Crystal record: Na4PNCl2 (P3m1)

Na4PNCl2 was derived from Li2NCl (P-6m2; itself made from LiO by substitution) by replacing Li by Na, then replacing 50% of the N by P in an ordered pattern.

PBE: plane-wave DFT (GPAW), gave the structure
PET-OMAD-S: machine-learned potential, relaxed for itself

Computing times, on virtual CPUs of a shared server
Method | k-points | One run
PBE (GPAW) | 11×11×3 | 4.4 min on 2 CPUs
PET-OMAD-S | n/a | under 1 s on 1 CPU
One run is the wall time to compute the 8-atom cell from scratch, at fixed geometry with those k-points, plus any analysis of its bands, orbitals and charges, which differs between methods.

A machine-learned potential finds that this structure, once disturbed, distorts and gains at least 66 meV per atom. The density of states is a broadened average over interpolated bands, and can be 20% or more from the value at the Fermi level itself. The formation energy's elemental references include orthorhombic P.

data_Na4PNCl2
_symmetry_space_group_name_H-M 'P3m1'
_symmetry_Int_Tables_number 156
_cell_length_a 4.068
_cell_length_b 4.068
_cell_length_c 11.981
_cell_angle_alpha 90
_cell_angle_beta 90
_cell_angle_gamma 120
loop_
_atom_site_label
_atom_site_fract_x
_atom_site_fract_y
_atom_site_fract_z
Na1 0.6667 0.3333 0.7091
Na2 0.6667 0.3333 0.2748
Na3 0 0 0.9916
Na4 0.3333 0.6667 0.5508
P1 0 0 0.434
N1 0 0 0.5708
Cl1 0.3333 0.6667 0.838
Cl2 0.3333 0.6667 0.1309

Property | PBE | PET-OMAD-S
Formation energy (eV/atom) | −0.922 | −0.915
Volume per atom (Å³) | 21.46 | 20.60
Density of states within 0.4 eV of E_F (states/eV per atom) | 0.19 | n/a

It has no band gap in PBE, and the states at the Fermi level are mainly P p and N p. Local-orbital PBE in the program CP2K has no result, as it failed a test of convergence. MS2 in the program GPAW has no result, as it didn't converge within the allowed steps.

At 0 K, PET-OMAD-S finds almost no stiffness against one strain.